Relaxed structures: Sn5Ge11

In Sn5Ge11, a fraction x of the Sn atoms was replaced by Si. Every composition used one cell of 16 atoms with 5 of these sites, and the atoms and the lattice relaxed.

Sn5Ge11 (Pm), relaxed in r2SCAN+rVV10 (VASP):
{"group": "Pm", "cell": {"a": 7.28, "b": 4.203, "c": 13.801, "beta": 90.05}, "sites": [["Ge", "1a", 0.0034, 0, 0.5929], ["Ge", "1a", 0.0035, 0, 0.414], ["Ge", "1a", 0.3346, 0, 0.3537], ["Ge", "1a", 0.3381, 0, 0.1734], ["Ge", "1a", 0.6648, 0, 0.6397], ["Ge", "1b", 0.1703, 0.5, 0.6472], ["Ge", "1b", 0.1782, 0.5, 0.8273], ["Ge", "1b", 0.4826, 0.5, 0.9002], ["Ge", "1b", 0.4977, 0.5, 0.41], ["Ge", "1b", 0.4978, 0.5, 0.5876], ["Ge", "1b", 0.8332, 0.5, 0.3641], ["Sn", "1a", 0.0127, 0, 0.8955], ["Sn", "1a", 0.0168, 0, 0.0961], ["Sn", "1a", 0.6519, 0, 0.8325], ["Sn", "1b", 0.4846, 0.5, 0.0925], ["Sn", "1b", 0.8298, 0.5, 0.1733]]}

Sn5Ge11 (Pm), relaxed in LDA (CP2K):
{"group": "Pm", "cell": {"a": 7.17, "b": 4.145, "c": 13.576, "beta": 90.07}, "sites": [["Ge", "1a", 0.0034, 0, 0.4137], ["Ge", "1a", 0.0034, 0, 0.593], ["Ge", "1a", 0.3346, 0, 0.3533], ["Ge", "1a", 0.3375, 0, 0.1723], ["Ge", "1a", 0.6648, 0, 0.6402], ["Ge", "1b", 0.17, 0.5, 0.6477], ["Ge", "1b", 0.1778, 0.5, 0.8284], ["Ge", "1b", 0.4837, 0.5, 0.9003], ["Ge", "1b", 0.4977, 0.5, 0.5878], ["Ge", "1b", 0.4977, 0.5, 0.4098], ["Ge", "1b", 0.8332, 0.5, 0.3632], ["Sn", "1a", 0.012, 0, 0.896], ["Sn", "1a", 0.0155, 0, 0.0963], ["Sn", "1a", 0.6528, 0, 0.833], ["Sn", "1b", 0.4856, 0.5, 0.0929], ["Sn", "1b", 0.8303, 0.5, 0.1721]]}

Sn3Si2Ge11 (Pm), relaxed in PBEsol (VASP):
{"group": "Pm", "cell": {"a": 7.109, "b": 4.102, "c": 13.45, "beta": 90.04}, "sites": [["Ge", "1a", 0.3343, 0, 0.353], ["Ge", "1a", 0.3374, 0, 0.1694], ["Ge", "1a", 0.664, 0, 0.652], ["Ge", "1a", 0.9981, 0, 0.5927], ["Ge", "1a", 0.999, 0, 0.4097], ["Ge", "1b", 0.1682, 0.5, 0.6477], ["Ge", "1b", 0.1799, 0.5, 0.8309], ["Ge", "1b", 0.5005, 0.5, 0.592], ["Ge", "1b", 0.501, 0.5, 0.4104], ["Ge", "1b", 0.5046, 0.5, 0.8932], ["Ge", "1b", 0.8315, 0.5, 0.3514], ["Si", "1a", 0.6541, 0, 0.8329], ["Si", "1b", 0.8298, 0.5, 0.1721], ["Sn", "1a", 0.9955, 0, 0.8973], ["Sn", "1a", 0.9973, 0, 0.1037], ["Sn", "1b", 0.5049, 0.5, 0.0914]]}

Sn3Si2Ge11 (Pm), relaxed in r2SCAN+rVV10 (VASP):
{"group": "Pm", "cell": {"a": 7.102, "b": 4.102, "c": 13.471, "beta": 90.02}, "sites": [["Ge", "1a", 0.3346, 0, 0.3523], ["Ge", "1a", 0.3377, 0, 0.169], ["Ge", "1a", 0.664, 0, 0.6523], ["Ge", "1a", 0.9982, 0, 0.5923], ["Ge", "1a", 0.999, 0, 0.4097], ["Ge", "1b", 0.168, 0.5, 0.6484], ["Ge", "1b", 0.18, 0.5, 0.8311], ["Ge", "1b", 0.5003, 0.5, 0.5916], ["Ge", "1b", 0.5007, 0.5, 0.4103], ["Ge", "1b", 0.5045, 0.5, 0.8934], ["Ge", "1b", 0.8316, 0.5, 0.3511], ["Si", "1a", 0.6541, 0, 0.8328], ["Si", "1b", 0.83, 0.5, 0.1722], ["Sn", "1a", 0.9962, 0, 0.8978], ["Sn", "1a", 0.9972, 0, 0.104], ["Sn", "1b", 0.5039, 0.5, 0.0918]]}

Sn3Si2Ge11 (Pm), relaxed in LDA (CP2K):
{"group": "Pm", "cell": {"a": 7.008, "b": 4.048, "c": 13.262, "beta": 90.03}, "sites": [["Ge", "1a", 0.3344, 0, 0.3523], ["Ge", "1a", 0.337, 0, 0.1686], ["Ge", "1a", 0.6641, 0, 0.652], ["Ge", "1a", 0.9984, 0, 0.5926], ["Ge", "1a", 0.9991, 0, 0.4097], ["Ge", "1b", 0.1681, 0.5, 0.6484], ["Ge", "1b", 0.1794, 0.5, 0.8316], ["Ge", "1b", 0.5003, 0.5, 0.5918], ["Ge", "1b", 0.5009, 0.5, 0.4102], ["Ge", "1b", 0.5041, 0.5, 0.894], ["Ge", "1b", 0.8317, 0.5, 0.3511], ["Si", "1a", 0.6549, 0, 0.8334], ["Si", "1b", 0.8301, 0.5, 0.1711], ["Sn", "1a", 0.9964, 0, 0.8978], ["Sn", "1a", 0.9974, 0, 0.1033], ["Sn", "1b", 0.5039, 0.5, 0.0921]]}

Sn2Si3Ge11 (Pm), relaxed in PBEsol (VASP):
{"group": "Pm", "cell": {"a": 7.026, "b": 4.053, "c": 13.264, "beta": 90.08}, "sites": [["Ge", "1a", 0.0023, 0, 0.5895], ["Ge", "1a", 0.3353, 0, 0.6558], ["Ge", "1a", 0.3381, 0, 0.8458], ["Ge", "1a", 0.6631, 0, 0.3428], ["Ge", "1a", 0.9992, 0, 0.4046], ["Ge", "1b", 0.1684, 0.5, 0.348], ["Ge", "1b", 0.1798, 0.5, 0.1645], ["Ge", "1b", 0.499, 0.5, 0.5917], ["Ge", "1b", 0.4994, 0.5, 0.4071], ["Ge", "1b", 0.4999, 0.5, 0.0948], ["Ge", "1b", 0.8331, 0.5, 0.6452], ["Si", "1a", 0.0164, 0, 0.9034], ["Si", "1a", 0.6513, 0, 0.1582], ["Si", "1b", 0.4879, 0.5, 0.9115], ["Sn", "1a", 0.996, 0, 0.0948], ["Sn", "1b", 0.831, 0.5, 0.8423]]}

Sn2Si3Ge11 (Pm), relaxed in r2SCAN+rVV10 (VASP):
{"group": "Pm", "cell": {"a": 7.019, "b": 4.046, "c": 13.29, "beta": 90.06}, "sites": [["Ge", "1a", 0.0021, 0, 0.5891], ["Ge", "1a", 0.3349, 0, 0.6562], ["Ge", "1a", 0.3378, 0, 0.8461], ["Ge", "1a", 0.6632, 0, 0.3426], ["Ge", "1a", 0.9992, 0, 0.4047], ["Ge", "1b", 0.1682, 0.5, 0.3473], ["Ge", "1b", 0.1796, 0.5, 0.1642], ["Ge", "1b", 0.4987, 0.5, 0.4072], ["Ge", "1b", 0.4989, 0.5, 0.5914], ["Ge", "1b", 0.4997, 0.5, 0.0951], ["Ge", "1b", 0.8327, 0.5, 0.6455], ["Si", "1a", 0.0165, 0, 0.9034], ["Si", "1a", 0.6518, 0, 0.1581], ["Si", "1b", 0.488, 0.5, 0.9119], ["Sn", "1a", 0.9973, 0, 0.095], ["Sn", "1b", 0.8314, 0.5, 0.8421]]}

Sn2Si3Ge11 (Pm), relaxed in LDA (CP2K):
{"group": "Pm", "cell": {"a": 6.928, "b": 3.994, "c": 13.093, "beta": 90.05}, "sites": [["Ge", "1a", 0.0023, 0, 0.5893], ["Ge", "1a", 0.3349, 0, 0.6558], ["Ge", "1a", 0.3373, 0, 0.8457], ["Ge", "1a", 0.6633, 0, 0.3432], ["Ge", "1a", 0.9992, 0, 0.4048], ["Ge", "1b", 0.1683, 0.5, 0.3475], ["Ge", "1b", 0.1794, 0.5, 0.164], ["Ge", "1b", 0.4984, 0.5, 0.4072], ["Ge", "1b", 0.4992, 0.5, 0.5915], ["Ge", "1b", 0.4995, 0.5, 0.095], ["Ge", "1b", 0.8328, 0.5, 0.6456], ["Si", "1a", 0.0153, 0, 0.9037], ["Si", "1a", 0.6528, 0, 0.1581], ["Si", "1b", 0.4888, 0.5, 0.9113], ["Sn", "1a", 0.9972, 0, 0.0951], ["Sn", "1b", 0.8314, 0.5, 0.8421]]}

SnSi4Ge11 (Pm), relaxed in r2SCAN (VASP):
{"group": "Pm", "cell": {"a": 6.917, "b": 4.001, "c": 13.138, "beta": 90.07}, "sites": [["Ge", "1a", 0.3354, 0, 0.3451], ["Ge", "1a", 0.3505, 0, 0.1565], ["Ge", "1a", 0.6652, 0, 0.6593], ["Ge", "1a", 0.9983, 0, 0.5929], ["Ge", "1a", 0.999, 0, 0.4059], ["Ge", "1b", 0.166, 0.5, 0.8425], ["Ge", "1b", 0.167, 0.5, 0.6546], ["Ge", "1b", 0.4999, 0.5, 0.4093], ["Ge", "1b", 0.5005, 0.5, 0.5948], ["Ge", "1b", 0.5066, 0.5, 0.9087], ["Ge", "1b", 0.8301, 0.5, 0.3439], ["Si", "1a", 0.6688, 0, 0.8443], ["Si", "1a", 0.996, 0, 0.8964], ["Si", "1b", 0.5049, 0.5, 0.0941], ["Si", "1b", 0.816, 0.5, 0.1608], ["Sn", "1a", 0.9959, 0, 0.091]]}

SnSi4Ge11 (Pm), relaxed in PBEsol (VASP):
{"group": "Pm", "cell": {"a": 6.915, "b": 3.997, "c": 13.115, "beta": 90.01}, "sites": [["Ge", "1a", 0.3358, 0, 0.3449], ["Ge", "1a", 0.3508, 0, 0.1564], ["Ge", "1a", 0.665, 0, 0.6596], ["Ge", "1a", 0.9979, 0, 0.5931], ["Ge", "1a", 0.9998, 0, 0.406], ["Ge", "1b", 0.166, 0.5, 0.8428], ["Ge", "1b", 0.1667, 0.5, 0.6549], ["Ge", "1b", 0.5001, 0.5, 0.5948], ["Ge", "1b", 0.5006, 0.5, 0.4092], ["Ge", "1b", 0.5062, 0.5, 0.9086], ["Ge", "1b", 0.8305, 0.5, 0.3439], ["Si", "1a", 0.6684, 0, 0.8446], ["Si", "1a", 0.9954, 0, 0.8961], ["Si", "1b", 0.505, 0.5, 0.0937], ["Si", "1b", 0.8155, 0.5, 0.1608], ["Sn", "1a", 0.9964, 0, 0.0907]]}

SnSi4Ge11 (Pm), relaxed in r2SCAN+rVV10 (VASP):
{"group": "Pm", "cell": {"a": 6.91, "b": 3.998, "c": 13.129, "beta": 90.09}, "sites": [["Ge", "1a", 0.3355, 0, 0.345], ["Ge", "1a", 0.3504, 0, 0.1565], ["Ge", "1a", 0.6652, 0, 0.6592], ["Ge", "1a", 0.9984, 0, 0.5929], ["Ge", "1a", 0.9993, 0, 0.4059], ["Ge", "1b", 0.1663, 0.5, 0.8425], ["Ge", "1b", 0.167, 0.5, 0.6547], ["Ge", "1b", 0.4999, 0.5, 0.4093], ["Ge", "1b", 0.5004, 0.5, 0.5947], ["Ge", "1b", 0.5067, 0.5, 0.9087], ["Ge", "1b", 0.8302, 0.5, 0.3442], ["Si", "1a", 0.6688, 0, 0.8442], ["Si", "1a", 0.996, 0, 0.8961], ["Si", "1b", 0.5047, 0.5, 0.0941], ["Si", "1b", 0.8154, 0.5, 0.1611], ["Sn", "1a", 0.9959, 0, 0.091]]}

SnSi4Ge11 (Pm), relaxed in LDA (CP2K):
{"group": "Pm", "cell": {"a": 6.82, "b": 3.949, "c": 12.955, "beta": 90.07}, "sites": [["Ge", "1a", 0.3357, 0, 0.3451], ["Ge", "1a", 0.3494, 0, 0.1566], ["Ge", "1a", 0.6649, 0, 0.6586], ["Ge", "1a", 0.9985, 0, 0.5931], ["Ge", "1a", 0.9996, 0, 0.4062], ["Ge", "1b", 0.1665, 0.5, 0.8424], ["Ge", "1b", 0.1669, 0.5, 0.6547], ["Ge", "1b", 0.5001, 0.5, 0.4091], ["Ge", "1b", 0.5001, 0.5, 0.5945], ["Ge", "1b", 0.5062, 0.5, 0.9085], ["Ge", "1b", 0.8308, 0.5, 0.3445], ["Si", "1a", 0.6683, 0, 0.844], ["Si", "1a", 0.9965, 0, 0.8967], ["Si", "1b", 0.5041, 0.5, 0.094], ["Si", "1b", 0.8169, 0.5, 0.1609], ["Sn", "1a", 0.9957, 0, 0.0911]]}

Si5Ge11 (Pm), relaxed in r2SCAN (VASP):
{"group": "Pm", "cell": {"a": 6.827, "b": 3.951, "c": 12.959, "beta": 90.02}, "sites": [["Ge", "1a", 0.3332, 0, 0.1512], ["Ge", "1a", 0.3333, 0, 0.3418], ["Ge", "1a", 0.6674, 0, 0.6608], ["Ge", "1a", 0.999, 0, 0.4049], ["Ge", "1a", 0.9991, 0, 0.5932], ["Ge", "1b", 0.1621, 0.5, 0.8487], ["Ge", "1b", 0.1659, 0.5, 0.6581], ["Ge", "1b", 0.501, 0.5, 0.595], ["Ge", "1b", 0.5011, 0.5, 0.4061], ["Ge", "1b", 0.505, 0.5, 0.9086], ["Ge", "1b", 0.8336, 0.5, 0.3384], ["Si", "1a", 0.6707, 0, 0.8473], ["Si", "1a", 0.9952, 0, 0.0916], ["Si", "1a", 0.9953, 0, 0.9098], ["Si", "1b", 0.5046, 0.5, 0.093], ["Si", "1b", 0.8337, 0.5, 0.1514]]}

Si5Ge11 (Pm), relaxed in PBEsol (VASP):
{"group": "Pm", "cell": {"a": 6.82, "b": 3.948, "c": 12.941, "beta": 90.01}, "sites": [["Ge", "1a", 0.3332, 0, 0.1513], ["Ge", "1a", 0.3332, 0, 0.3419], ["Ge", "1a", 0.6673, 0, 0.6611], ["Ge", "1a", 0.9988, 0, 0.405], ["Ge", "1a", 0.999, 0, 0.5933], ["Ge", "1b", 0.1619, 0.5, 0.8486], ["Ge", "1b", 0.1661, 0.5, 0.658], ["Ge", "1b", 0.5013, 0.5, 0.406], ["Ge", "1b", 0.5013, 0.5, 0.5949], ["Ge", "1b", 0.5048, 0.5, 0.9085], ["Ge", "1b", 0.8338, 0.5, 0.3382], ["Si", "1a", 0.6705, 0, 0.8475], ["Si", "1a", 0.9952, 0, 0.9098], ["Si", "1a", 0.9953, 0, 0.0916], ["Si", "1b", 0.5046, 0.5, 0.0931], ["Si", "1b", 0.8339, 0.5, 0.1512]]}

Si5Ge11 (Pm), relaxed in r2SCAN+rVV10 (VASP):
{"group": "Pm", "cell": {"a": 6.821, "b": 3.948, "c": 12.95, "beta": 90.03}, "sites": [["Ge", "1a", 0.3331, 0, 0.1515], ["Ge", "1a", 0.3334, 0, 0.342], ["Ge", "1a", 0.6673, 0, 0.6609], ["Ge", "1a", 0.9989, 0, 0.5932], ["Ge", "1a", 0.999, 0, 0.405], ["Ge", "1b", 0.1619, 0.5, 0.8485], ["Ge", "1b", 0.1659, 0.5, 0.6579], ["Ge", "1b", 0.5011, 0.5, 0.5949], ["Ge", "1b", 0.5014, 0.5, 0.4062], ["Ge", "1b", 0.5047, 0.5, 0.9085], ["Ge", "1b", 0.8339, 0.5, 0.3383], ["Si", "1a", 0.6707, 0, 0.8474], ["Si", "1a", 0.9951, 0, 0.0915], ["Si", "1a", 0.9951, 0, 0.9098], ["Si", "1b", 0.5046, 0.5, 0.0931], ["Si", "1b", 0.8338, 0.5, 0.1512]]}

Si5Ge11 (Pm), relaxed in LDA (CP2K):
{"group": "Pm", "cell": {"a": 6.738, "b": 3.901, "c": 12.791, "beta": 90.01}, "sites": [["Ge", "1a", 0.3334, 0, 0.3423], ["Ge", "1a", 0.3334, 0, 0.152], ["Ge", "1a", 0.667, 0, 0.6602], ["Ge", "1a", 0.999, 0, 0.5933], ["Ge", "1a", 0.9992, 0, 0.4053], ["Ge", "1b", 0.1624, 0.5, 0.848], ["Ge", "1b", 0.1659, 0.5, 0.6576], ["Ge", "1b", 0.5008, 0.5, 0.5946], ["Ge", "1b", 0.5011, 0.5, 0.4062], ["Ge", "1b", 0.5042, 0.5, 0.9083], ["Ge", "1b", 0.8339, 0.5, 0.3392], ["Si", "1a", 0.67, 0, 0.8469], ["Si", "1a", 0.9956, 0, 0.9094], ["Si", "1a", 0.9959, 0, 0.0918], ["Si", "1b", 0.5042, 0.5, 0.0931], ["Si", "1b", 0.8339, 0.5, 0.1519]]}
